Computed properties of HfZr3CN3 (Amm2)

The starting structure is that of ZrN (Fm-3m), with 1/4 of the Zr replaced by Hf and 1/4 of the N replaced by C in one ordered arrangement.

Structure relaxed by PBEsol in the program VASP. Relaxed separately: the machine-learned potential PET-OMat-S, r2SCAN (our DFT code) and PBE (our DFT code).

Computing times, on virtual CPUs of a shared Intel Xeon (Granite Rapids) server
Method | k-points | One run
PBEsol (VASP) | 11×7×7 | not given
PBE (our DFT code) | 11×7×7 | 29 s on 1 CPU
r2SCAN (our DFT code) | 11×7×7 | 73 s on 1 CPU
PET-OMat-S | n/a | under 1 s on 1 CPU
One run is the wall time to compute the 8-atom cell from scratch, at fixed geometry with those k-points, plus any analysis of its bands, orbitals and charges, which differs between methods.

The density of states is a broadened average over interpolated bands, and can be 20% or more from the value at the Fermi level itself. The formation energy's elemental references include diamond-cubic C. The k-mesh alone can make changes of about 3% in the density of states, so its trend here is hardly resolved.

Orthorhombic, Amm2 (No. 38), with a = 3.227 Å, b = 6.473 Å, c = 9.136 Å
C 2b (1/2, 0, 0.498)
N 4d (0, 0.244, 0.249), 2b (1/2, 0, 0.003)
Zr 4d (0, 0.248, 0.500), 2b (1/2, 0, 0.748)
Hf 2b (1/2, 0, 0.252)

Property | PBEsol | PET-OMat-S | r2SCAN | PBE
Formation energy (eV/atom) | −1.752 | −1.633 | −1.760 | −1.557
Volume per atom (Å³) | 11.93 | 12.25 | 12.20 | 12.27
Bulk modulus (GPa) | n/a | 235 | n/a | n/a
Density of states at E_F (states/eV per atom) | 0.26 | n/a | 0.26 | 0.27

It has no band gap in PBEsol, and the states at the Fermi level are mainly Zr d.

At 0 K, PET-OMat-S finds no imaginary vibration in a supercell of 16 atoms.